Computed properties of InGa5Al2As8 (C2)

This crystal was modelled from In3AlAs4 (I-42m; itself made from InAs by substitution) by replacing 83.3% of the In by Ga in an ordered pattern.

How was it computed?
HSE06: hybrid DFT (our DFT code), gave the structure
r2SCAN: meta-GGA DFT (our DFT code), relaxed for itself

Computing times, on virtual CPUs of a shared AMD EPYC server
Method | k-points | One run
HSE06 (our DFT code) | 4×4×3 | 3.5 min on 4 CPUs
r2SCAN (our DFT code) | 4×4×3 | 2.5 min on 1 CPU
r2SCAN+rVV10 (our DFT code) | 4×4×3 | 66 s on 2 CPUs
DD-PBE0 (VASP) | 2×2×2 | not given
One run is the wall time to compute the 16-atom cell from scratch, at fixed geometry with those k-points, plus any analysis of its bands, orbitals and charges, which differs between methods. One run of DD-PBE0 (VASP) leaves out the run for its permittivity.

What does the calculation predict?
Method | Band gap (eV) | Formation energy (eV/atom) | Volume per atom (Å³)
HSE06 | 1.42 | −0.481 | 23.58
r2SCAN | 1.10 | −0.482 | 23.45

In HSE06 the gap is direct in this ordered cell. LDA in the program VASP disagrees on the band gap, giving 0.42 eV. PBEsol in our DFT code disagrees on the band gap, giving 0.58 eV. The tight-binding model GFN1-xTB has no result, as it failed a test of convergence.

What is known of its stability?
At 0 K, the machine-learned potential PET-OMat-S finds no imaginary vibration at the zone centre. Its HSE06 energy of mixing from In3AlAs4 and Ga3AlAs4 in the I-42m structure is +7 meV/atom.

Where are the atoms?
{"space_group": "C2 (No. 5)", "abc_angstrom": [8.113, 11.454, 8.12], "angles": [90, 90, 90], "sites": [["Al", "4c", 0.2497, 0.2499, 0.2465], ["As", "4c", 0.4995, 0.3697, 0.2376], ["As", "4c", 0.0001, 0.375, 0.2501], ["As", "4c", 0.2483, 0.1232, 0.0005], ["As", "4c", 0.2607, 0.1323, 0.5], ["Ga", "4c", 0.2502, 0.75, 0.2459], ["Ga", "2a", 0, 0.9995, 0], ["Ga", "2b", 0, 0.5007, 0.5], ["Ga", "2a", 0, 0.4997, 0], ["In", "2b", 0, 0.9999, 0.5]]}